ZrTi2Ru (P4mm)

ZrTi2Ru was built from ZrTa2Ru (P4mm) by replacing Ta by Ti.

How was it computed?
The geometry is from r2SCAN (500 eV cutoff) under symmetry constraints. Values from the hybrid HSE06 follow a separate relaxation.

Computing times, on virtual CPUs of a shared AMD EPYC server
Method | k-points | One run
r2SCAN | 12×12×6 | 40 s on 1 CPU
r2SCAN+SOC | 12×12×6 | 2 min on 1 CPU
HSE06 | 10×10×5 | 55 s on 4 CPUs
One run is the wall time to compute the 4-atom cell from scratch, at fixed geometry with those k-points, plus any analysis of its bands, orbitals and charges, which differs between methods.

The plasma energy is the unscreened one, from the bands' slopes on the Fermi surface, which was sampled on a fine grid of its own, and not on the k-mesh. It is not the plasmon's energy, which is shifted by transitions between bands. Among metals that have been measured, Drude fits to optical data mostly come within 10% of such values for simple and noble metals. They are up to about 40% lower for transition metals and their compounds, and lower still for strongly correlated ones. The mean over directions is a root mean square. The resistivity is only the part that phonons cause in a perfect, ordered crystal, by the Boltzmann equation with harmonic phonons and no thermal expansion. In tests, half of 74 compounds measured 1.1 to 2 times r2SCAN's value, or 1.2 to 2.1 times PBEsol's, in part from their defects. A quarter measured more, carbides often several times as much, and a few about a third less than was computed. With a mean free path under about 3 nm a real metal's resistivity begins to saturate. That is left out, and may be why PBEsol puts titanium's and vanadium's about 25% high. Vanadium's is 60% high in r2SCAN, which makes its coupling too strong. The mean over directions is the inverse of the mean conductivity, and is near a polycrystal's value. HSE06 tends to make a metal's bands too wide and its moments too large, so a GGA is often nearer to measurement.

Where are the atoms?
Tetragonal, P4mm (No. 99), with a = 3.148 Å, c = 6.968 Å
Zr 1a (0, 0, 0.009)
Ru 1b (1/2, 1/2, 0.259)
Ti 1a (0, 0, 0.462), 1b (1/2, 1/2, 0.724)

What does the calculation predict?
Property | r2SCAN | HSE06
Formation energy (eV/atom) | −0.326 | −0.373
Volume per atom (Å³) | 17.26 | 17.16
Resistivity from phonons at 300 K (mean over directions), in μΩ cm | 71.3 | n/a
Drude plasma energy (mean over directions), in eV | 4.10 | n/a

It has no band gap in r2SCAN. It has none in HSE06 either.

What is known of its stability?
At 0 K, r2SCAN finds no imaginary vibration in a supercell of 128 atoms, though the machine-learned potential PET-OMAD-S finds it unstable, with imaginary vibration in a supercell of 16 atoms (down to 42i cm⁻¹).